Relaxed structures: CdHg5Se2Te4

Hydrostatic pressure was applied to CdHg5Se2Te4. The atoms and the lattice relaxed at each pressure.

CdHg5Se2Te4 (Cm), relaxed in r2SCAN+D3(BJ) (our DFT code):
{"group": "Cm", "cell": {"a": 15.009, "b": 4.536, "c": 12.759, "beta": 115.12}, "sites": [["Cd", "2a", 0.1643, 0.5, 0.3478], ["Hg", "2a", 0.0056, 0, 0.4983], ["Hg", "2a", 0.1781, 0.5, 0.8313], ["Hg", "2a", 0.3287, 0, 0.1666], ["Hg", "2a", 0.3317, 0, 0.6663], ["Hg", "2a", 0.4923, 0.5, 0.991], ["Se", "2a", 0.1687, 0, 0.4623], ["Se", "2a", 0.3342, 0.5, 0.7846], ["Te", "2a", 0.0023, 0.5, 0.6258], ["Te", "2a", 0.165, 0, 0.9529], ["Te", "2a", 0.3297, 0.5, 0.2963], ["Te", "2a", 0.4995, 0, 0.1267]]}

CdHg5Se2Te4 (Cm), relaxed in HSE06 (our DFT code):
{"group": "Cm", "cell": {"a": 15.081, "b": 4.555, "c": 12.852, "beta": 115.16}, "sites": [["Cd", "2a", 0.1651, 0.5, 0.347], ["Hg", "2a", 0.0056, 0, 0.4991], ["Hg", "2a", 0.1766, 0.5, 0.8311], ["Hg", "2a", 0.3295, 0, 0.1666], ["Hg", "2a", 0.331, 0, 0.6667], ["Hg", "2a", 0.4927, 0.5, 0.9909], ["Se", "2a", 0.1684, 0, 0.4626], ["Se", "2a", 0.3336, 0.5, 0.7854], ["Te", "2a", 0.0016, 0.5, 0.6256], ["Te", "2a", 0.1655, 0, 0.9534], ["Te", "2a", 0.3308, 0.5, 0.2958], ["Te", "2a", 0.4994, 0, 0.1258]]}

CdHg5Se2Te4 (Cm), relaxed in optB88-vdW (CP2K):
{"group": "Cm", "cell": {"a": 15.369, "b": 4.645, "c": 13.059, "beta": 115.11}, "sites": [["Cd", "2a", 0.1646, 0.5, 0.3474], ["Hg", "2a", 0.0063, 0, 0.4988], ["Hg", "2a", 0.1787, 0.5, 0.831], ["Hg", "2a", 0.3283, 0, 0.1669], ["Hg", "2a", 0.3304, 0, 0.6653], ["Hg", "2a", 0.4923, 0.5, 0.9918], ["Se", "2a", 0.1684, 0, 0.4607], ["Se", "2a", 0.3348, 0.5, 0.7845], ["Te", "2a", 0.0023, 0.5, 0.626], ["Te", "2a", 0.1648, 0, 0.9527], ["Te", "2a", 0.3294, 0.5, 0.297], ["Te", "2a", 0.4997, 0, 0.1281]]}

CdHg5Se2Te4 (Cm), at 1 GPa, relaxed in r2SCAN (our DFT code):
{"group": "Cm", "cell": {"a": 14.99, "b": 4.531, "c": 12.739, "beta": 115.11}, "sites": [["Cd", "2a", 0.1641, 0.5, 0.3475], ["Hg", "2a", 0.0057, 0, 0.4986], ["Hg", "2a", 0.1785, 0.5, 0.8318], ["Hg", "2a", 0.3288, 0, 0.1669], ["Hg", "2a", 0.3316, 0, 0.6659], ["Hg", "2a", 0.492, 0.5, 0.9907], ["Se", "2a", 0.1686, 0, 0.4621], ["Se", "2a", 0.3342, 0.5, 0.7842], ["Te", "2a", 0.0026, 0.5, 0.6261], ["Te", "2a", 0.165, 0, 0.9532], ["Te", "2a", 0.3297, 0.5, 0.2965], ["Te", "2a", 0.4993, 0, 0.1265]]}

CdHg5Se2Te4 (Cm), at 1 GPa, relaxed in PBEsol (our DFT code):
{"group": "Cm", "cell": {"a": 14.855, "b": 4.491, "c": 12.625, "beta": 115.12}, "sites": [["Cd", "2a", 0.1642, 0.5, 0.3473], ["Hg", "2a", 0.006, 0, 0.4984], ["Hg", "2a", 0.1775, 0.5, 0.8308], ["Hg", "2a", 0.3289, 0, 0.1668], ["Hg", "2a", 0.3313, 0, 0.6667], ["Hg", "2a", 0.4926, 0.5, 0.9912], ["Se", "2a", 0.1689, 0, 0.4623], ["Se", "2a", 0.3344, 0.5, 0.7849], ["Te", "2a", 0.0019, 0.5, 0.6256], ["Te", "2a", 0.165, 0, 0.953], ["Te", "2a", 0.3297, 0.5, 0.2963], ["Te", "2a", 0.4995, 0, 0.1268]]}

CdHg5Se2Te4 (Cm), at 1 GPa, relaxed in r2SCAN+D3(BJ) (our DFT code):
{"group": "Cm", "cell": {"a": 14.906, "b": 4.506, "c": 12.662, "beta": 115.11}, "sites": [["Cd", "2a", 0.1639, 0.5, 0.348], ["Hg", "2a", 0.0056, 0, 0.4981], ["Hg", "2a", 0.1787, 0.5, 0.8315], ["Hg", "2a", 0.3284, 0, 0.1665], ["Hg", "2a", 0.332, 0, 0.6662], ["Hg", "2a", 0.492, 0.5, 0.9911], ["Se", "2a", 0.1689, 0, 0.4624], ["Se", "2a", 0.3345, 0.5, 0.7842], ["Te", "2a", 0.0026, 0.5, 0.6259], ["Te", "2a", 0.1647, 0, 0.9527], ["Te", "2a", 0.3293, 0.5, 0.2964], ["Te", "2a", 0.4994, 0, 0.1269]]}

CdHg5Se2Te4 (Cm), at 1 GPa, relaxed in HSE06 (our DFT code):
{"group": "Cm", "cell": {"a": 14.962, "b": 4.523, "c": 12.752, "beta": 115.12}, "sites": [["Cd", "2a", 0.1647, 0.5, 0.347], ["Hg", "2a", 0.0057, 0, 0.4991], ["Hg", "2a", 0.177, 0.5, 0.8314], ["Hg", "2a", 0.3293, 0, 0.1668], ["Hg", "2a", 0.3312, 0, 0.6665], ["Hg", "2a", 0.4926, 0.5, 0.9909], ["Se", "2a", 0.1686, 0, 0.4625], ["Se", "2a", 0.3338, 0.5, 0.7849], ["Te", "2a", 0.0018, 0.5, 0.6257], ["Te", "2a", 0.1654, 0, 0.9533], ["Te", "2a", 0.3305, 0.5, 0.296], ["Te", "2a", 0.4994, 0, 0.1258]]}

CdHg5Se2Te4 (Cm), at 2 GPa, relaxed in r2SCAN (our DFT code):
{"group": "Cm", "cell": {"a": 14.892, "b": 4.502, "c": 12.646, "beta": 115.11}, "sites": [["Cd", "2a", 0.1637, 0.5, 0.3478], ["Hg", "2a", 0.0057, 0, 0.4982], ["Hg", "2a", 0.179, 0.5, 0.8319], ["Hg", "2a", 0.3283, 0, 0.1667], ["Hg", "2a", 0.332, 0, 0.6659], ["Hg", "2a", 0.4918, 0.5, 0.9909], ["Se", "2a", 0.1688, 0, 0.4623], ["Se", "2a", 0.3345, 0.5, 0.784], ["Te", "2a", 0.0028, 0.5, 0.6261], ["Te", "2a", 0.1646, 0, 0.9528], ["Te", "2a", 0.3293, 0.5, 0.2965], ["Te", "2a", 0.4993, 0, 0.1268]]}

CdHg5Se2Te4 (Cm), at 2 GPa, relaxed in PBEsol (our DFT code):
{"group": "Cm", "cell": {"a": 14.762, "b": 4.464, "c": 12.536, "beta": 115.11}, "sites": [["Cd", "2a", 0.1638, 0.5, 0.3474], ["Hg", "2a", 0.0061, 0, 0.4983], ["Hg", "2a", 0.1781, 0.5, 0.8311], ["Hg", "2a", 0.3286, 0, 0.1668], ["Hg", "2a", 0.3315, 0, 0.6665], ["Hg", "2a", 0.4923, 0.5, 0.9912], ["Se", "2a", 0.1691, 0, 0.4623], ["Se", "2a", 0.3346, 0.5, 0.7845], ["Te", "2a", 0.0022, 0.5, 0.6258], ["Te", "2a", 0.1647, 0, 0.9528], ["Te", "2a", 0.3294, 0.5, 0.2966], ["Te", "2a", 0.4994, 0, 0.1269]]}

CdHg5Se2Te4 (Cm), at 2 GPa, relaxed in r2SCAN+D3(BJ) (our DFT code):
{"group": "Cm", "cell": {"a": 14.814, "b": 4.48, "c": 12.573, "beta": 115.09}, "sites": [["Cd", "2a", 0.1635, 0.5, 0.348], ["Hg", "2a", 0.0056, 0, 0.4979], ["Hg", "2a", 0.1794, 0.5, 0.8319], ["Hg", "2a", 0.328, 0, 0.1666], ["Hg", "2a", 0.3323, 0, 0.666], ["Hg", "2a", 0.4917, 0.5, 0.9911], ["Se", "2a", 0.1691, 0, 0.4625], ["Se", "2a", 0.3348, 0.5, 0.7838], ["Te", "2a", 0.0031, 0.5, 0.6262], ["Te", "2a", 0.1643, 0, 0.9525], ["Te", "2a", 0.329, 0.5, 0.2966], ["Te", "2a", 0.4993, 0, 0.1271]]}

CdHg5Se2Te4 (Cm), at 2 GPa, relaxed in HSE06 (our DFT code):
{"group": "Cm", "cell": {"a": 14.861, "b": 4.496, "c": 12.662, "beta": 115.12}, "sites": [["Cd", "2a", 0.3356, 0, 0.6528], ["Hg", "2a", 0.0076, 0, 0.009], ["Hg", "2a", 0.1686, 0.5, 0.3334], ["Hg", "2a", 0.171, 0.5, 0.8333], ["Hg", "2a", 0.3226, 0, 0.1686], ["Hg", "2a", 0.4943, 0.5, 0.5012], ["Se", "2a", 0.1659, 0, 0.2153], ["Se", "2a", 0.3312, 0.5, 0.5374], ["Te", "2a", 0.0005, 0.5, 0.8739], ["Te", "2a", 0.1698, 0, 0.7039], ["Te", "2a", 0.3348, 0.5, 0.0469], ["Te", "2a", 0.4981, 0, 0.3743]]}

CdHg5Se2Te4 (Cm), at 3 GPa, relaxed in r2SCAN (our DFT code):
{"group": "Cm", "cell": {"a": 14.804, "b": 4.477, "c": 12.562, "beta": 115.09}, "sites": [["Cd", "2a", 0.1635, 0.5, 0.3482], ["Hg", "2a", 0.0056, 0, 0.4977], ["Hg", "2a", 0.1795, 0.5, 0.8319], ["Hg", "2a", 0.3278, 0, 0.1665], ["Hg", "2a", 0.3325, 0, 0.666], ["Hg", "2a", 0.4917, 0.5, 0.9913], ["Se", "2a", 0.1692, 0, 0.4626], ["Se", "2a", 0.3349, 0.5, 0.7838], ["Te", "2a", 0.0031, 0.5, 0.6261], ["Te", "2a", 0.1642, 0, 0.9524], ["Te", "2a", 0.3289, 0.5, 0.2965], ["Te", "2a", 0.4992, 0, 0.1272]]}

CdHg5Se2Te4 (Cm), at 3 GPa, relaxed in PBEsol (our DFT code):
{"group": "Cm", "cell": {"a": 14.677, "b": 4.44, "c": 12.454, "beta": 115.09}, "sites": [["Cd", "2a", 0.1635, 0.5, 0.3477], ["Hg", "2a", 0.0061, 0, 0.4979], ["Hg", "2a", 0.1788, 0.5, 0.8312], ["Hg", "2a", 0.3282, 0, 0.1667], ["Hg", "2a", 0.3318, 0, 0.6664], ["Hg", "2a", 0.4922, 0.5, 0.9914], ["Se", "2a", 0.1693, 0, 0.4624], ["Se", "2a", 0.335, 0.5, 0.7842], ["Te", "2a", 0.0025, 0.5, 0.6258], ["Te", "2a", 0.1644, 0, 0.9524], ["Te", "2a", 0.329, 0.5, 0.2966], ["Te", "2a", 0.4994, 0, 0.1272]]}

CdHg5Se2Te4 (Cm), at 3 GPa, relaxed in r2SCAN+D3(BJ) (our DFT code):
{"group": "Cm", "cell": {"a": 14.73, "b": 4.456, "c": 12.488, "beta": 115.07}, "sites": [["Cd", "2a", 0.3369, 0, 0.6518], ["Hg", "2a", 0.0086, 0, 0.0087], ["Hg", "2a", 0.1673, 0.5, 0.3342], ["Hg", "2a", 0.1725, 0.5, 0.8335], ["Hg", "2a", 0.3198, 0, 0.1678], ["Hg", "2a", 0.4944, 0.5, 0.5024], ["Se", "2a", 0.1649, 0, 0.2166], ["Se", "2a", 0.3307, 0.5, 0.5374], ["Te", "2a", 0.0009, 0.5, 0.8727], ["Te", "2a", 0.1714, 0, 0.7034], ["Te", "2a", 0.3361, 0.5, 0.0478], ["Te", "2a", 0.4964, 0, 0.3737]]}

CdHg5Se2Te4 (Cm), at 3 GPa, relaxed in HSE06 (our DFT code):
{"group": "Cm", "cell": {"a": 14.772, "b": 4.47, "c": 12.581, "beta": 115.12}, "sites": [["Cd", "2a", 0.3359, 0, 0.6526], ["Hg", "2a", 0.0077, 0, 0.0089], ["Hg", "2a", 0.1683, 0.5, 0.3333], ["Hg", "2a", 0.1713, 0.5, 0.8334], ["Hg", "2a", 0.3223, 0, 0.1686], ["Hg", "2a", 0.4942, 0.5, 0.5015], ["Se", "2a", 0.1657, 0, 0.2155], ["Se", "2a", 0.3309, 0.5, 0.5373], ["Te", "2a", 0.0005, 0.5, 0.8736], ["Te", "2a", 0.1701, 0, 0.7039], ["Te", "2a", 0.3351, 0.5, 0.0471], ["Te", "2a", 0.4979, 0, 0.3743]]}

CdHg5Se2Te4 (Cm), at 3 GPa, relaxed in optB88-vdW (CP2K):
{"group": "Cm", "cell": {"a": 15.039, "b": 4.55, "c": 12.731, "beta": 115.05}, "sites": [["Cd", "2a", 0.3368, 0, 0.6524], ["Hg", "2a", 0.0096, 0, 0.0084], ["Hg", "2a", 0.1685, 0.5, 0.336], ["Hg", "2a", 0.1733, 0.5, 0.8331], ["Hg", "2a", 0.318, 0, 0.167], ["Hg", "2a", 0.4934, 0.5, 0.5016], ["Se", "2a", 0.1642, 0, 0.2176], ["Se", "2a", 0.3311, 0.5, 0.5394], ["Te", "2a", 0.001, 0.5, 0.8716], ["Te", "2a", 0.1715, 0, 0.7022], ["Te", "2a", 0.3368, 0.5, 0.0479], ["Te", "2a", 0.4957, 0, 0.3727]]}
